Relaxed structures: Li2AgSn2

Films of Li2AgSn2 with (001) faces were cut to different thicknesses. Each has the bulk's composition, and bare surfaces. Indices refer to the conventional cell of the ordered crystal (I41/amd). The in-plane lattice was held at the bulk's, and all atoms relaxed.

Li2AgSn2 (I41/amd), relaxed in PBEsol (GPAW):
{"group": "I4_1/amd", "origin": 2, "cell": {"a": 4.553, "c": 19.801}, "sites": [["Ag", "4b", 0, 0.25, 0.375], ["Li", "8e", 0, 0.25, 0.2009], ["Sn", "8e", 0, 0.25, 0.0474]]}

The (001) surface of Li2AgSn2 (I41/amd), 5.0 Å film, relaxed in PBEsol (GPAW):
5
Lattice="4.5527 0 0 0 4.5527 0 0 0 16.0745" pbc="T T F"
Li 2.276 2.276 6.381
Sn 0 0 6.729
Ag 2.276 0 8.037
Sn 2.276 2.276 9.346
Li 0 0 9.694

The (001) surface of Li2AgSn2 (I41/amd), 9.9 Å film, relaxed in PBEsol (GPAW):
10
Lattice="4.5527 0 0 0 4.5527 0 0 0 21.026" pbc="T T F"
Li 2.276 2.276 6.424
Sn 0 0 6.573
Ag 2.276 0 8.029
Sn 2.276 2.276 9.52
Li 0 0 9.584
Li 2.276 0 11.442
Sn 0 2.276 11.506
Ag 0 0 12.997
Sn 2.276 0 14.453
Li 0 2.276 14.602

The (001) surface of Li2AgSn2 (I41/amd), 14.9 Å film, relaxed in PBEsol (GPAW):
15
Lattice="4.5527 0 0 0 4.5527 0 0 0 25.9774" pbc="T T F"
Li 2.276 2.276 6.45
Sn 0 0 6.601
Ag 2.276 0 8.041
Sn 2.276 2.276 9.528
Li 0 0 9.614
Li 2.276 0 11.516
Sn 0 2.276 11.459
Ag 0 0 12.989
Sn 2.276 0 14.518
Li 0 2.276 14.462
Li 0 0 16.363
Sn 2.276 2.276 16.449
Ag 0 2.276 17.936
Sn 0 0 19.376
Li 2.276 2.276 19.527
